Relaxed structures: W4CoCuAl10

The amount of Re in W4CoCuAl10 was varied, by putting it in place of one W atom (next to 8 Al and 4 Cu) in cells of 32 and 16 atoms. In each cell the atoms and the lattice relaxed.

W4CoCuAl10 (P4/mmm), spin-polarized, relaxed in PBEsol:
{"group": "P4/mmm", "cell": {"a": 3.742, "c": 16.383}, "sites": [["Al", "2h", 0.5, 0.5, 0.2488], ["Al", "4i", 0, 0.5, 0.1188], ["Al", "4i", 0, 0.5, 0.3803], ["Co", "1a", 0, 0, 0], ["Cu", "1b", 0, 0, 0.5], ["W", "1c", 0.5, 0.5, 0], ["W", "1d", 0.5, 0.5, 0.5], ["W", "2g", 0, 0, 0.2502]]}

Re substituting for W (next to 8 Al and 4 Cu) in W4CoCuAl10 (P4/mmm), 12.5% Re, spin-polarized, relaxed in PBEsol:
{"group": "I4/mmm", "cell": {"a": 5.287, "c": 32.662}, "sites": [["Al", "4e", 0, 0, 0.1264], ["Al", "4e", 0, 0, 0.3738], ["Al", "16m", 0.2497, 0.2497, 0.4403], ["Al", "16m", 0.25, 0.25, 0.1906], ["Co", "4d", 0, 0.5, 0.25], ["Cu", "4c", 0, 0.5, 0], ["Re", "2b", 0, 0, 0.5], ["W", "2a", 0, 0, 0], ["W", "4e", 0, 0, 0.25], ["W", "8g", 0, 0.5, 0.124]]}

Re substituting for W (next to 8 Al and 4 Cu) in W4CoCuAl10 (P4/mmm), 25% Re, spin-polarized, relaxed in PBEsol:
{"group": "P4/mmm", "cell": {"a": 3.747, "c": 16.215}, "sites": [["Al", "2h", 0.5, 0.5, 0.2486], ["Al", "4i", 0, 0.5, 0.1193], ["Al", "4i", 0, 0.5, 0.3825], ["Co", "1a", 0, 0, 0], ["Cu", "1b", 0, 0, 0.5], ["Re", "1d", 0.5, 0.5, 0.5], ["W", "1c", 0.5, 0.5, 0], ["W", "2g", 0, 0, 0.2534]]}

Re substituting for W (next to 8 Al and 4 Cu) in W4CoCuAl10 (P4/mmm), 25% Re, spin-polarized, relaxed in HSE06 (doubtful):
{"group": "P4/mmm", "cell": {"a": 3.772, "c": 16.243}, "sites": [["Al", "2h", 0.5, 0.5, 0.2534], ["Al", "4i", 0, 0.5, 0.1215], ["Al", "4i", 0, 0.5, 0.385], ["Co", "1a", 0, 0, 0], ["Cu", "1b", 0, 0, 0.5], ["Re", "1d", 0.5, 0.5, 0.5], ["W", "1c", 0.5, 0.5, 0], ["W", "2g", 0, 0, 0.2533]]}
